Orthorhombic AuBiS2 from first principles

This crystal was modelled from CuSbS2 (Amm2; itself made from SnSe by substitution) by replacing Sb by Bi, then replacing Cu by Au.

How was it computed?
We optimised the atoms and lattice with plane-wave PBEsol in GPAW, keeping the symmetry. For comparison we relaxed it with the machine-learned potential PET-OMat-S.

Computing times, on virtual CPUs of a shared server
Method | k-points | One run
PBEsol (GPAW) | 10×10×10 | 3.2 min on 4 CPUs
PET-OMat-S | n/a | under 1 s on 1 CPU
One run is the wall time to compute the 4-atom cell from scratch, at fixed geometry with those k-points, plus any analysis of its bands, orbitals and charges, which differs between methods.

A machine-learned potential finds that this structure, once disturbed, distorts and gains at least 135 meV per atom. The density of states is a broadened average over interpolated bands, and can be 20% or more from the value at the Fermi level itself. The formation energy's elemental references include the S8 molecule. The Fermi velocity is from interpolated bands, which at times puts it 10 to 20% too low.

Where are the atoms?
Orthorhombic, Amm2 (No. 38), with a = 3.732 Å, b = 3.708 Å, c = 12.294 Å
S 2a (0, 0, 0.3351), 2b (1/2, 0, 0.6095)
Au 2a (0, 0, 0.1271)
Bi 2b (1/2, 0, 0.9283)

What does the calculation predict?
Formation energy (eV/atom): PBEsol gives −0.106, PET-OMat-S gives −0.040
Volume per atom (Å³): PBEsol gives 21.27, PET-OMat-S gives 22.31
Density of states at E_F (states/eV per atom): PBEsol gives 0.21
Mean Fermi velocity (10⁵ m/s): PBEsol gives 8.1

It has no band gap in PBEsol, and the states at the Fermi level are mainly S p and Au d.

What is known of its stability?
At 0 K, PET-OMat-S finds it unstable, with imaginary vibration at the zone centre (down to 39i cm⁻¹).